Relaxed structures: MgSn2GeO4

One point defect at a time was put into MgSn2GeO4: O vacancy (next to 1 Ge, 2 Mg and 1 Sn); Sn vacancy (site 1 of 2); Ge-on-Sn antisite (site 2 of 2). The perfect cell has 32 atoms. Its lattice was held, and the atoms relaxed.

A neutral O vacancy (next to 1 Ge, 2 Mg and 1 Sn) in MgSn2GeO4 (Pm), 32-atom cell, relaxed in rVV10:
31
Lattice="-7.9678 0 0 3.9839 -7.3561 -0.1298 0 0.1565 9.5761" pbc="T T T"
Sn -3.98 -3.652 1.006
Sn -0.003 -3.652 1.006
Mg 0.041 -7.289 1.774
Mg 3.943 -7.289 1.774
O 1.992 -3.838 2.076
O -1.992 -3.624 2.106
O 1.992 -7.135 2.186
O -3.776 -5.455 2.329
O -0.208 -5.455 2.329
O -3.972 -1.843 2.283
O -0.012 -1.843 2.283
Ge 1.992 -5.412 3.247
Ge -1.992 -5.247 3.301
Sn -1.992 -1.883 3.43
Sn -5.976 -1.818 3.497
Sn -3.992 0.066 5.885
Sn 0.008 0.066 5.885
Mg -4.004 -3.521 6.632
Mg 0.02 -3.521 6.632
O -5.976 0.04 6.937
O -1.992 0.005 6.92
O -3.988 -5.478 7.042
O 0.004 -5.478 7.042
O -1.992 -3.478 7.08
O -5.976 -3.508 7.174
O -4.002 -1.641 7.262
O 0.018 -1.641 7.262
Sn -1.992 -5.515 8.132
Ge -5.976 -1.681 8.124
Ge -1.992 -1.689 8.093
Sn 1.992 -5.545 8.155

A neutral Sn vacancy (site 1 of 2) in MgSn2GeO4 (Pm), 32-atom cell, relaxed in rVV10:
31
Lattice="-7.9678 0 0 3.9839 -7.3561 -0.1298 0 0.1565 9.5761" pbc="T T T"
Sn 0 -5.186 1.002
Sn -3.984 -5.173 1.067
Mg 0 -1.312 1.237
Mg -3.984 -1.339 1.283
O -5.977 -1.315 1.878
O -1.991 -1.315 1.878
O 0 -3.247 2.038
O -1.998 -5.198 2.096
O 1.998 -5.198 2.096
O -3.984 -3.257 2.089
O -3.984 -6.949 2.219
O 0 -6.957 2.254
Ge -1.984 -7.073 3.044
Ge 1.984 -7.073 3.044
Sn -6 -3.181 3.164
Sn -1.968 -3.181 3.164
Sn 0 -5.508 5.841
Mg -3.984 -1.841 6.748
Mg 0 -1.74 6.812
O -5.95 -1.33 6.78
O -2.018 -1.33 6.78
O 0 -3.684 6.875
O -3.984 -3.745 7.049
O -1.662 -5.957 7.314
O 1.662 -5.957 7.314
Sn -2.131 -4.008 8.142
Sn 2.131 -4.008 8.142
Ge -5.916 -0.241 8.284
Ge -2.052 -0.241 8.284
O 0 -0.599 8.725
O -3.984 -0.79 8.768

A neutral Ge-on-Sn antisite (site 2 of 2) in MgSn2GeO4 (Pm), 32-atom cell, relaxed in rVV10:
32
Lattice="-7.9678 0 0 3.9839 -7.3561 -0.1298 0 0.1565 9.5761" pbc="T T T"
Sn -3.997 -3.65 1.027
Sn 0.013 -3.65 1.027
Mg -3.988 -7.295 1.908
Mg 0.004 -7.295 1.908
O -1.992 -3.748 2.058
O -5.976 -3.592 2.113
O -1.992 -7.172 2.21
O -4.081 -5.377 2.378
O 0.097 -5.377 2.378
O -4.029 -1.889 2.381
O 0.046 -1.889 2.381
O -1.992 0.037 2.482
Ge -1.992 -5.447 3.223
Ge 1.992 -5.419 3.282
Ge -5.976 -1.992 3.261
Sn -1.992 -1.961 3.471
Sn -7.961 0.093 5.844
Sn -3.991 0.093 5.844
Mg -3.98 -3.501 6.658
Mg -0.003 -3.501 6.658
O -5.976 0.039 6.896
O -1.992 0.046 6.892
O -3.981 -5.458 7.01
O -0.003 -5.458 7.01
O -5.976 -3.463 7.064
O -1.992 -3.466 7.095
O -3.981 -1.613 7.223
O -0.003 -1.613 7.223
Sn -1.992 -5.51 8.123
Sn 1.992 -5.51 8.103
Ge -5.976 -1.652 8.069
Ge -1.992 -1.644 8.073
